Crystal record: Ba2MgCdAu4Zn2 (C222)

This crystal was built from BaMgAu2Zn (I-4m2) by replacing 50% of the Mg by Cd in an ordered pattern.

PBEsol: plane-wave DFT, gave the structure
HSE06: hybrid DFT, relaxed for itself
MACE-MPA-0: machine-learned potential, relaxed for itself
r2SCAN: meta-GGA DFT, relaxed for itself

Computing times, on virtual CPUs of a shared AMD EPYC server
Method | k-points | One run
PBEsol | 6×5×6 | 1.9 min on 1 CPU
r2SCAN | 6×5×6 | 1.8 min on 1 CPU
HSE06 | 6×5×6 | 2.7 min on 8 CPUs
MACE-MPA-0 | n/a | under 1 s on 1 CPU
One run is the wall time to compute the 10-atom cell from scratch, at fixed geometry with those k-points, plus any analysis of its bands, orbitals and charges, which differs between methods.

HSE06 tends to make a metal's bands too wide and its moments too large, so a GGA is often nearer to measurement. The density of states is a broadened average over interpolated bands, and can be 20% or more from the value at the Fermi level itself.

The crystal is orthorhombic, C222 (No. 21), with a = 6.191 Å, b = 12.223 Å, c = 6.160 Å. Its sites are Cd 2a (0, 0, 0); Mg 2c (0, 1/2, 1/2); Zn 2b (0, 1/2, 0), 2d (0, 0, 1/2); Ba 4k (1/4, 3/4, 0.247); Au 8l (0.256, 0.1329, 0.257).

Formation energy (eV/atom): PBEsol gives −0.500, HSE06 gives −0.515, MACE-MPA-0 gives −0.529, r2SCAN gives −0.567
Volume per atom (Å³): PBEsol gives 23.31, HSE06 gives 24.65, MACE-MPA-0 gives 24.89, r2SCAN gives 24.14
Bulk modulus (GPa): PBEsol gives 61, MACE-MPA-0 gives 47, r2SCAN gives 57
Density of states within 0.4 eV of E_F (states/eV per atom): PBEsol gives 0.45, HSE06 gives 0.40, r2SCAN gives 0.43
Shear modulus (GPa): PBEsol gives 17, MACE-MPA-0 gives 16, r2SCAN gives 16
Debye temperature from elasticity (K): PBEsol gives 159, MACE-MPA-0 gives 156, r2SCAN gives 154

It has no band gap in PBEsol. It has none in HSE06 either.

At 0 K, PBEsol finds no imaginary vibration at the zone centre.